Relaxed structures: TiWCN

The amount of Zr in TiWCN was varied, by putting it in place of one Ti atom in cells of 36 and 16 atoms. In each cell the atoms and the lattice relaxed.

TiWCN (P3m1), spin-polarized, relaxed in PBEsol (Quantum ESPRESSO):
{"group": "P3m1", "cell": {"a": 2.887, "c": 5.556}, "sites": [["C", "1b", "1/3", "2/3", 0.4936], ["N", "1b", "1/3", "2/3", 0.0051], ["Ti", "1c", "2/3", "1/3", 0.7495], ["W", "1c", "2/3", "1/3", 0.2518]]}

Zr substituting for Ti in TiWCN (P3m1), 11.1% Zr, spin-polarized, relaxed in PBEsol (Quantum ESPRESSO):
{"group": "R3m", "cell": {"a": 8.695, "c": 16.754}, "sites": [["C", "9b", 0.2198, 0.4396, 0.0516], ["C", "9b", 0.2216, 0.1108, 0.0529], ["C", "9b", 0.2217, 0.4434, 0.3873], ["N", "9b", 0.2201, 0.4402, 0.226], ["N", "9b", 0.222, 0.4439, 0.8905], ["N", "9b", 0.2221, 0.4442, 0.5572], ["Ti", "3a", 0, 0, 0.1383], ["Ti", "3a", 0, 0, 0.8059], ["Ti", "18c", 0.0001, 0.3376, 0.4719], ["W", "3a", 0, 0, 0.3047], ["W", "3a", 0, 0, 0.6414], ["W", "3a", 0, 0, 0.9726], ["W", "18c", 0.0001, 0.333, 0.9728], ["Zr", "3a", 0, 0, 0.4725]]}

Zr substituting for Ti in TiWCN (P3m1), 25% Zr, spin-polarized, relaxed in PBEsol (Quantum ESPRESSO):
{"group": "P3m1", "cell": {"a": 5.824, "c": 5.619}, "sites": [["C", "1a", 0, 0, 0.5065], ["C", "3d", 0.0071, 0.5035, 0.5119], ["N", "1a", 0, 0, 0.9959], ["N", "3d", 0.0067, 0.5033, 0.9891], ["Ti", "3d", 0.1663, 0.3325, 0.2513], ["W", "1c", "2/3", "1/3", 0.7474], ["W", "3d", 0.1669, 0.3338, 0.7482], ["Zr", "1c", "2/3", "1/3", 0.2487]]}
